Relaxed structures: Ru4IrRh3Co6

In Ru4IrRh3Co6, every Ir atom was replaced by Ni, Cu, Ag or Pt. Each began in the structure of Ru4IrRh3Co6, and the atoms and the lattice relaxed within its symmetry.

Ru4IrRh3Co6 (Pm), spin-polarized, relaxed in r2SCAN:
{"group": "Pm", "cell": {"a": 4.578, "b": 2.644, "c": 14.837, "beta": 95.92}, "sites": [["Co", "1a", 0.4322, 0, 0.2909], ["Co", "1a", 0.569, 0, 0.7069], ["Co", "1a", 0.8587, 0, 0.5754], ["Co", "1b", 0.0694, 0.5, 0.7072], ["Co", "1b", 0.3576, 0.5, 0.5753], ["Co", "1b", 0.9283, 0.5, 0.2903], ["Ir", "1a", 0.7157, 0, 0.1475], ["Rh", "1a", 0.144, 0, 0.4317], ["Rh", "1b", 0.216, 0.5, 0.1479], ["Rh", "1b", 0.6444, 0.5, 0.4322], ["Ru", "1a", 0.283, 0, 0.8509], ["Ru", "1a", 0.9985, 0, 0.9951], ["Ru", "1b", 0.4995, 0.5, 0.9968], ["Ru", "1b", 0.7837, 0.5, 0.852]]}

Ru4NiRh3Co6 (Pm), spin-polarized, relaxed in r2SCAN (doubtful):
{"group": "Pm", "cell": {"a": 4.532, "b": 2.633, "c": 14.767, "beta": 96.18}, "sites": [["Co", "1a", 0.4427, 0, 0.2883], ["Co", "1a", 0.5688, 0, 0.7071], ["Co", "1a", 0.8586, 0, 0.5753], ["Co", "1b", 0.0688, 0.5, 0.708], ["Co", "1b", 0.3532, 0.5, 0.5744], ["Co", "1b", 0.9168, 0.5, 0.2858], ["Ni", "1a", 0.7201, 0, 0.1475], ["Rh", "1a", 0.1405, 0, 0.429], ["Rh", "1b", 0.2197, 0.5, 0.1495], ["Rh", "1b", 0.6413, 0.5, 0.4312], ["Ru", "1a", 0.2863, 0, 0.8542], ["Ru", "1a", 0.9978, 0, 0.9986], ["Ru", "1b", 0.5027, 0.5, 0.9985], ["Ru", "1b", 0.7828, 0.5, 0.8525]]}
